Relaxed structures: SrCaRu2O6

Biaxial strain was applied to SrCaRu2O6 in the (001) plane. Positive strain is tensile. The atoms and the rest of the lattice relaxed, so that the only stress is the imposed one.

SrCaRu2O6 (I-42m), spin-polarized, unstable to distortion according to a learned potential, relaxed in r2SCAN (VASP):
{"group": "I-42m", "cell": {"a": 5.454, "c": 7.96}, "sites": [["Ca", "2b", 0, 0, 0.5], ["O", "4c", 0, 0.5, 0], ["O", "8i", 0.1921, 0.1921, 0.2608], ["Ru", "4d", 0, 0.5, 0.25], ["Sr", "2a", 0, 0, 0]]}

SrCaRu2O6 (I-42m), -0.8% biaxial strain in the (001) plane, spin-polarized, relaxed in r2SCAN (VASP):
{"group": "I-42m", "cell": {"a": 5.41, "c": 8.008}, "sites": [["Ca", "2b", 0, 0, 0.5], ["O", "4c", 0, 0.5, 0], ["O", "8i", 0.1899, 0.1899, 0.2608], ["Ru", "4d", 0, 0.5, 0.25], ["Sr", "2a", 0, 0, 0]]}

SrCaRu2O6 (I-42m), -0.8% biaxial strain in the (001) plane, spin-polarized, relaxed in PBEsol (Quantum ESPRESSO):
{"group": "I-42m", "cell": {"a": 5.37, "c": 7.924}, "sites": [["Ca", "2b", 0, 0, 0.5], ["O", "4c", 0, 0.5, 0], ["O", "8i", 0.1875, 0.1875, 0.2611], ["Ru", "4d", 0, 0.5, 0.25], ["Sr", "2a", 0, 0, 0]]}

SrCaRu2O6 (I-42m), -1.6% biaxial strain in the (001) plane, spin-polarized, relaxed in r2SCAN (VASP):
{"group": "I-42m", "cell": {"a": 5.366, "c": 8.059}, "sites": [["Ca", "2b", 0, 0, 0.5], ["O", "4c", 0, 0.5, 0], ["O", "8i", 0.1875, 0.1875, 0.2608], ["Ru", "4d", 0, 0.5, 0.25], ["Sr", "2a", 0, 0, 0]]}

SrCaRu2O6 (I-42m), -1.6% biaxial strain in the (001) plane, spin-polarized, relaxed in PBEsol (Quantum ESPRESSO):
{"group": "I-42m", "cell": {"a": 5.327, "c": 7.974}, "sites": [["Ca", "2b", 0, 0, 0.5], ["O", "4c", 0, 0.5, 0], ["O", "8i", 0.1853, 0.1853, 0.261], ["Ru", "4d", 0, 0.5, 0.25], ["Sr", "2a", 0, 0, 0]]}

SrCaRu2O6 (I-42m), -2.4% biaxial strain in the (001) plane, spin-polarized, relaxed in r2SCAN (VASP):
{"group": "I-42m", "cell": {"a": 5.323, "c": 8.115}, "sites": [["Ca", "2b", 0, 0, 0.5], ["O", "4c", 0, 0.5, 0], ["O", "8i", 0.1849, 0.1849, 0.2608], ["Ru", "4d", 0, 0.5, 0.25], ["Sr", "2a", 0, 0, 0]]}

SrCaRu2O6 (I-42m), -2.4% biaxial strain in the (001) plane, spin-polarized, relaxed in PBEsol (Quantum ESPRESSO):
{"group": "I-42m", "cell": {"a": 5.283, "c": 8.03}, "sites": [["Ca", "2b", 0, 0, 0.5], ["O", "4c", 0, 0.5, 0], ["O", "8i", 0.183, 0.183, 0.2608], ["Ru", "4d", 0, 0.5, 0.25], ["Sr", "2a", 0, 0, 0]]}

SrCaRu2O6 (I-42m), -2.4% biaxial strain in the (001) plane, other dimensions held, spin-polarized, relaxed in r2SCAN (VASP):
{"group": "I-42m", "cell": {"a": 5.323, "c": 7.961}, "sites": [["Ca", "2b", 0, 0, 0.5], ["O", "4c", 0, 0.5, 0], ["O", "8i", 0.1864, 0.1864, 0.261], ["Ru", "4d", 0, 0.5, 0.25], ["Sr", "2a", 0, 0, 0]]}

SrCaRu2O6 (I-42m), -2.4% biaxial strain in the (001) plane, other dimensions held, spin-polarized, relaxed in PBEsol (Quantum ESPRESSO):
{"group": "I-42m", "cell": {"a": 5.283, "c": 7.873}, "sites": [["Ca", "2b", 0, 0, 0.5], ["O", "4c", 0, 0.5, 0], ["O", "8i", 0.184, 0.184, 0.2609], ["Ru", "4d", 0, 0.5, 0.25], ["Sr", "2a", 0, 0, 0]]}
